Computed properties of HfZr2In (Fm-3m)

This crystal was built from HfZr2Ga (Fm-3m; itself made from Zr2TiAl by substitution) by replacing Ga by In.

How was it computed?
We optimised the atoms and lattice with plane-wave PBE in VASP, keeping the symmetry. For comparison we relaxed it with the machine-learned potential PET-OMat-S.

Computing times, on virtual CPUs of a shared server
Method | k-points | One run
PBE (VASP) | 9×9×9 | 32 s on 1 CPU
r2SCAN+rVV10 (VASP) | 9×9×9 | 5.1 min on 1 CPU
PET-OMat-S | n/a | under 1 s on 1 CPU
One run is the wall time to compute the 4-atom cell from scratch, at fixed geometry with those k-points, plus any analysis of its bands, orbitals and charges, which differs between methods.

A machine-learned potential finds that this structure, once disturbed, distorts and gains at least 151 meV per atom. The density of states is a broadened average over interpolated bands, and can be 20% or more from the value at the Fermi level itself. The Fermi velocity is from interpolated bands, which at times puts it 10 to 20% too low.

Where are the atoms?
data_HfZr2In
_symmetry_space_group_name_H-M 'Fm-3m'
_symmetry_Int_Tables_number 225
_cell_length_a 7.084
_cell_length_b 7.084
_cell_length_c 7.084
_cell_angle_alpha 90
_cell_angle_beta 90
_cell_angle_gamma 90
loop_
_atom_site_label
_atom_site_fract_x
_atom_site_fract_y
_atom_site_fract_z
In1 0 0 0
Zr1 0.25 0.25 0.25
Hf1 0 0 0.5

What is known of its stability?
At 0 K, PBE finds no imaginary vibration at the zone centre, though PET-OMat-S finds almost no stiffness against one strain.

What does the calculation predict?
Property | PBE | PET-OMat-S
Formation energy (eV/atom) | −0.047 | −0.045
Volume per atom (Å³) | 22.22 | 22.25
Density of states at E_F (states/eV per atom) | 1.46 | n/a
Highest phonon at Γ (cm⁻¹) | 166 | 166
Mean Fermi velocity (10⁵ m/s) | 2.3 | n/a

It has no band gap in PBE, and the states at the Fermi level are mainly Zr d and Hf d.